Relaxed structures: Ge3N4

Biaxial strain was applied to Ge3N4 in the (11-20) plane. Positive strain is tensile. The atoms and the rest of the lattice relaxed, so that the only stress is the imposed one.

Ge3N4 (P31c), -1.5% biaxial strain in the (11-20) plane, relaxed in PBEsol (Quantum ESPRESSO):
{"group": "Cc", "cell": {"a": 8.327, "b": 14.041, "c": 5.862, "beta": 90.24}, "sites": [["Ge", "4a", 0.0293, 0.4601, 0.2289], ["Ge", "4a", 0.1707, 0.2567, 0.2228], ["Ge", "4a", 0.2099, 0.0424, 0.0255], ["Ge", "4a", 0.2982, 0.2136, 0.7231], ["Ge", "4a", 0.3314, 0.4172, 0.5247], ["Ge", "4a", 0.4606, 0.3719, 0.0264], ["N", "4a", 0.0016, 0.0002, 0.5278], ["N", "4a", 0.1355, 0.4772, 0.5016], ["N", "4a", 0.1492, 0.1942, 0.4974], ["N", "4a", 0.2141, 0.1719, 0.9951], ["N", "4a", 0.3202, 0.0001, 0.2743], ["N", "4a", 0.3371, 0.3409, 0.2707], ["N", "4a", 0.3438, 0.3399, 0.7721], ["N", "4a", 0.4985, 0.1659, 0.6597]]}

Ge3N4 (P31c), +1.5% biaxial strain in the (11-20) plane, relaxed in PBEsol (Quantum ESPRESSO):
{"group": "Cc", "cell": {"a": 8.14, "b": 14.469, "c": 6.04, "beta": 90.21}, "sites": [["Ge", "4a", 0.0318, 0.4574, 0.2742], ["Ge", "4a", 0.1744, 0.2544, 0.2696], ["Ge", "4a", 0.2113, 0.0431, 0.4776], ["Ge", "4a", 0.2954, 0.2144, 0.7697], ["Ge", "4a", 0.33, 0.4152, 0.9771], ["Ge", "4a", 0.4574, 0.3745, 0.4785], ["N", "4a", 0.0013, 0.3328, 0.3299], ["N", "4a", 0.1336, 0.4783, 0.0025], ["N", "4a", 0.1498, 0.1935, 0.9997], ["N", "4a", 0.2171, 0.1715, 0.4977], ["N", "4a", 0.3172, 0.0038, 0.7336], ["N", "4a", 0.3382, 0.3425, 0.2309], ["N", "4a", 0.344, 0.3394, 0.7322], ["N", "4a", 0.4986, 0.4999, 0.9768]]}

Ge3N4 (P31c), +3% biaxial strain in the (11-20) plane, relaxed in PBEsol (Quantum ESPRESSO):
{"group": "Cc", "cell": {"a": 8.053, "b": 14.683, "c": 6.13, "beta": 90.37}, "sites": [["Ge", "4a", 0.0327, 0.4564, 0.2754], ["Ge", "4a", 0.176, 0.2536, 0.2671], ["Ge", "4a", 0.2121, 0.0435, 0.4785], ["Ge", "4a", 0.2941, 0.215, 0.7672], ["Ge", "4a", 0.3294, 0.4144, 0.9778], ["Ge", "4a", 0.4564, 0.3755, 0.4803], ["N", "4a", 0.0022, 0.3324, 0.3265], ["N", "4a", 0.1322, 0.4782, 0.0037], ["N", "4a", 0.1499, 0.1937, 0.999], ["N", "4a", 0.2182, 0.1714, 0.4953], ["N", "4a", 0.3158, 0.0052, 0.7361], ["N", "4a", 0.3392, 0.3431, 0.2312], ["N", "4a", 0.3444, 0.3392, 0.734], ["N", "4a", 0.4974, 0.4998, 0.9778]]}

Ge3N4 (P31c), +3% biaxial strain in the (11-20) plane, other dimensions held, relaxed in PBEsol (Quantum ESPRESSO):
{"group": "Cc", "cell": {"a": 8.23, "b": 14.683, "c": 6.13, "beta": 90.0}, "sites": [["Ge", "4a", 0.0419, 0.1254, 0.4798], ["Ge", "4a", 0.1701, 0.0844, 0.9787], ["Ge", "4a", 0.2042, 0.2853, 0.7678], ["Ge", "4a", 0.289, 0.4566, 0.4794], ["Ge", "4a", 0.3257, 0.2454, 0.268], ["Ge", "4a", 0.4687, 0.0427, 0.2724], ["N", "4a", 0.0013, 0.0001, 0.9789], ["N", "4a", 0.1519, 0.1609, 0.7358], ["N", "4a", 0.164, 0.1557, 0.2341], ["N", "4a", 0.1842, 0.4944, 0.7366], ["N", "4a", 0.2826, 0.3281, 0.4965], ["N", "4a", 0.3501, 0.3059, 0.9983], ["N", "4a", 0.3672, 0.0218, 0.0006], ["N", "4a", 0.499, 0.1671, 0.3229]]}
